Computed properties of NdBiSbO4Cl (I4/mmm)

This crystal was modelled from NdBi2O4I (P4/mmm) by replacing 50% of the Bi by Sb in an ordered pattern, then replacing I by Cl.

We optimised the atoms and lattice with plane-wave PBEsol in VASP, keeping the symmetry. For comparison we relaxed it with the machine-learned potential MACE-MPA-0.

Computing times, on virtual CPUs of a shared Intel Xeon server
Method | k-points | One run
PBEsol (VASP) | 5×5×5 | 12 min on 16 CPUs
v2-sregTM (VASP) | 5×5×5 | 20 min on 8 CPUs
HSE06 (VASP) | 3×3×3 | 32 min on 16 CPUs
MACE-MPA-0 | n/a | under 1 s on 1 CPU
One run is the wall time to compute the 16-atom cell from scratch, at fixed geometry with those k-points, plus any analysis of its bands, orbitals and charges, which differs between methods.

PBEsol often misses the gap of magnetic compounds like this one. PBEsol: Without U the 4f levels lie too near the Fermi level. The density of states is a broadened average over interpolated bands, and can be 20% or more from the value at the Fermi level itself. The spins were started parallel, and another order may lie lower.

The crystal is tetragonal, I4/mmm (No. 139), with a = 5.446 Å, c = 17.438 Å. Its sites are O 16m (0.245, 0.245, 0.0829); Cl 4d (0, 1/2, 1/4); Nd 4c (0, 1/2, 0); Sb 4e (0, 0, 0.1389); Bi 4e (0, 0, 0.3503).

At 0 K, MACE-MPA-0 finds no imaginary vibration in a supercell of 64 atoms.

Property | PBEsol | MACE-MPA-0
Formation energy (eV/atom) | −2.083 | −2.150
Spin moment per atom (μB) | 0.37 | n/a
Volume per atom (Å³) | 16.16 | 17.32
Bulk modulus (GPa) | n/a | 74
Density of states within 0.4 eV of E_F (states/eV per atom) | 0.62 | n/a

It has no band gap in PBEsol, and the states at the Fermi level are mainly Nd f.